Triclinic HgGaAlSeTe3 from first principles

This crystal was modelled from ZnInAlSeTe3 (P1) by replacing In by Tl, then replacing Zn by Hg, then replacing Tl by Ga.

How was it computed?
Structure relaxed by HSE06 in our DFT code. Also run on that structure: LAK (VASP). Relaxed separately: r2SCAN (our DFT code) and the machine-learned potential PET-OMAD-S.

Computing times, on virtual CPUs of a shared AMD EPYC server
Method | k-points | One run
HSE06 (our DFT code) | 4×4×3 | 1.7 min on 2 CPUs
r2SCAN (our DFT code) | 5×5×4 | 2.1 min on 1 CPU
LAK (VASP) | 5×5×4 | not given
mBEEF (VASP) | 5×5×4 | not given
HSEsol (our DFT code) | 3×3×2 | 89 s on 1 CPU
PET-OMAD-S | n/a | under 1 s on 1 CPU
One run is the wall time to compute the 7-atom cell from scratch, at fixed geometry with those k-points, plus any analysis of its bands, orbitals and charges, which differs between methods. Semilocal runs correct the energies, forces and stresses of HSE06 (our DFT code) and HSEsol (our DFT code) for a coarse k-mesh, and a single run's time leaves them out.

Spin-orbit coupling is left out of the properties listed below, though the crystal holds Hg and Te.

Where are the atoms?
The crystal is triclinic, P1 (No. 1), with a = 6.108 Å, b = 6.142 Å, c = 7.207 Å, α = 115.0°, β = 113.5°, γ = 91.3°. Its sites are Al (0.518, 0.514, 0.994); Hg (0.014, 0.009, 0.009); Se (0.619, 0.611, 0.743); Ga (0.753, 0.272, 0.514); Te (0.141, 0.132, 0.723), (0.400, 0.869, 0.278), (0.891, 0.425, 0.278). Al has 1 Se at 2.41 and 3 Te at 2.63 to 2.64 Å; Ga has 1 Se at 2.44 and 3 Te at 2.64 Å; Hg has 1 Se at 2.75 and 3 Te at 2.82 to 2.83 Å.

What is known of its stability?
At 0 K, HSE06 finds no imaginary vibration at the zone centre.

What does the calculation predict?
Property | Method and value
Band gap (eV) | HSE06 gives 1.85, r2SCAN gives 1.47, LAK gives 1.60
Formation energy (eV/atom) | HSE06 gives −0.520, r2SCAN gives −0.491, PET-OMAD-S gives −0.359
Volume per atom (Å³) | HSE06 gives 31.24, r2SCAN gives 31.25, PET-OMAD-S gives 30.00
Bulk modulus (GPa) | PET-OMAD-S gives 30
Harmonic-mean hole mass (m_e) | r2SCAN gives 0.31, LAK gives 0.32
Shear modulus (GPa) | PET-OMAD-S gives 17

In HSE06 the gap is direct.